Relaxed structures: Sr2ScTaO6

In Sr2ScTaO6, every Sr atom was replaced by Ca or Pb. Each began in the structure of Sr2ScTaO6, and the atoms and the lattice relaxed within its symmetry.

Ca2ScTaO6 (P4/mmm), held on the lattice of Sr2ScTaO6, relaxed in r2SCAN (VASP):
{"group": "P4/mmm", "cell": {"a": 4.045, "c": 8.174}, "sites": [["Ca", "2h", 0.5, 0.5, 0.2089], ["O", "2e", 0, 0.5, 0.5], ["O", "2f", 0, 0.5, 0], ["O", "2g", 0, 0, 0.2607], ["Sc", "1a", 0, 0, 0], ["Ta", "1b", 0, 0, 0.5]]}

Ca2ScTaO6 (P4/mmm), held on the lattice of Sr2ScTaO6, relaxed in PBEsol (VASP):
{"group": "P4/mmm", "cell": {"a": 4.029, "c": 8.141}, "sites": [["Ca", "2h", 0.5, 0.5, 0.2076], ["O", "2e", 0, 0.5, 0.5], ["O", "2f", 0, 0.5, 0], ["O", "2g", 0, 0, 0.2595], ["Sc", "1a", 0, 0, 0], ["Ta", "1b", 0, 0, 0.5]]}
